Relaxed structures: Ni

The amount of W in Ni was varied, by putting it in place of one Ni atom in cells of 27, 16 and 8 atoms. In each cell the atoms and the lattice relaxed.

Ni (Fm-3m), spin-polarized, relaxed in WC (Quantum ESPRESSO):
{"group": "Fm-3m", "cell": {"a": 3.466}, "sites": [["Ni", "4a", 0, 0, 0]]}

Ni (Fm-3m), spin-polarized, relaxed in rMS-RPBEl (VASP):
{"group": "Fm-3m", "cell": {"a": 3.479}, "sites": [["Ni", "4a", 0, 0, 0]]}

Ni (Fm-3m), spin-polarized, relaxed in HSE06 (our DFT code):
{"group": "Fm-3m", "cell": {"a": 3.51}, "sites": [["Ni", "4a", 0, 0, 0]]}

W substituting for Ni in Ni (Fm-3m), 3.7% W, spin-polarized, relaxed in PBEsol (our DFT code):
{"group": "Fm-3m", "cell": {"a": 10.445}, "sites": [["Ni", "24e", 0, 0, 0.3337], ["Ni", "32f", 0.1668, 0.1668, 0.3332], ["Ni", "48h", 0, 0.1673, 0.1673], ["W", "4a", 0, 0, 0]]}

W substituting for Ni in Ni (Fm-3m), 3.7% W, spin-polarized, relaxed in r2SCAN (our DFT code) (doubtful):
{"group": "Fm-3m", "cell": {"a": 10.492}, "sites": [["Ni", "24e", 0, 0, 0.3344], ["Ni", "32f", 0.1668, 0.1668, 0.3332], ["Ni", "48h", 0, 0.1673, 0.1673], ["W", "4a", 0, 0, 0]]}

W substituting for Ni in Ni (Fm-3m), 3.7% W, spin-polarized, relaxed in rMS-RPBEl (VASP) (doubtful):
{"group": "Fm-3m", "cell": {"a": 10.499}, "sites": [["Ni", "24e", 0, 0, 0.3345], ["Ni", "32f", 0.1668, 0.1668, 0.3332], ["Ni", "48h", 0, 0.1673, 0.1673], ["W", "4a", 0, 0, 0]]}

W substituting for Ni in Ni (Fm-3m), 3.7% W, spin-polarized, relaxed in HSE06 (our DFT code) (doubtful):
{"group": "Fm-3m", "cell": {"a": 10.602}, "sites": [["Ni", "24e", 0, 0, 0.3375], ["Ni", "32f", 0.1675, 0.1675, 0.3325], ["Ni", "48h", 0, 0.1662, 0.1662], ["W", "4a", 0, 0, 0]]}

W substituting for Ni in Ni (Fm-3m), 6.25% W, spin-polarized, relaxed in PBEsol (our DFT code):
{"group": "Im-3m", "cell": {"a": 6.986}, "sites": [["Ni", "6b", 0, 0, 0.5], ["Ni", "24h", 0, 0.2512, 0.2512], ["W", "2a", 0, 0, 0]]}

W substituting for Ni in Ni (Fm-3m), 6.25% W, spin-polarized, relaxed in r2SCAN (our DFT code) (doubtful):
{"group": "Im-3m", "cell": {"a": 7.017}, "sites": [["Ni", "6b", 0, 0, 0.5], ["Ni", "24h", 0, 0.2513, 0.2513], ["W", "2a", 0, 0, 0]]}

W substituting for Ni in Ni (Fm-3m), 6.25% W, spin-polarized, relaxed in rMS-RPBEl (VASP) (doubtful):
{"group": "Im-3m", "cell": {"a": 7.019}, "sites": [["Ni", "6b", 0, 0, 0.5], ["Ni", "24h", 0, 0.2516, 0.2516], ["W", "2a", 0, 0, 0]]}

W substituting for Ni in Ni (Fm-3m), 6.25% W, spin-polarized, relaxed in HSE06 (our DFT code) (doubtful):
{"group": "Im-3m", "cell": {"a": 7.095}, "sites": [["Ni", "6b", 0, 0, 0.5], ["Ni", "24h", 0, 0.2505, 0.2505], ["W", "2a", 0, 0, 0]]}

W substituting for Ni in Ni (Fm-3m), 12.5% W, spin-polarized, relaxed in PBEsol (our DFT code):
{"group": "Fm-3m", "cell": {"a": 7.059}, "sites": [["Ni", "4b", 0, 0, 0.5], ["Ni", "24d", 0, 0.25, 0.25], ["W", "4a", 0, 0, 0]]}

W substituting for Ni in Ni (Fm-3m), 12.5% W, spin-polarized, relaxed in WC (Quantum ESPRESSO):
{"group": "Fm-3m", "cell": {"a": 7.07}, "sites": [["Ni", "4b", 0, 0, 0.5], ["Ni", "24d", 0, 0.25, 0.25], ["W", "4a", 0, 0, 0]]}

W substituting for Ni in Ni (Fm-3m), 12.5% W, spin-polarized, relaxed in r2SCAN (our DFT code) (doubtful):
{"group": "Fm-3m", "cell": {"a": 7.082}, "sites": [["Ni", "4b", 0, 0, 0.5], ["Ni", "24d", 0, 0.25, 0.25], ["W", "4a", 0, 0, 0]]}

W substituting for Ni in Ni (Fm-3m), 12.5% W, spin-polarized, relaxed in rMS-RPBEl (VASP) (doubtful):
{"group": "Fm-3m", "cell": {"a": 7.089}, "sites": [["Ni", "4b", 0, 0, 0.5], ["Ni", "24d", 0, 0.25, 0.25], ["W", "4a", 0, 0, 0]]}

W substituting for Ni in Ni (Fm-3m), 12.5% W, spin-polarized, relaxed in HSE06 (our DFT code) (doubtful):
{"group": "Fm-3m", "cell": {"a": 7.082}, "sites": [["Ni", "4b", 0, 0, 0.5], ["Ni", "24d", 0, 0.25, 0.25], ["W", "4a", 0, 0, 0]]}
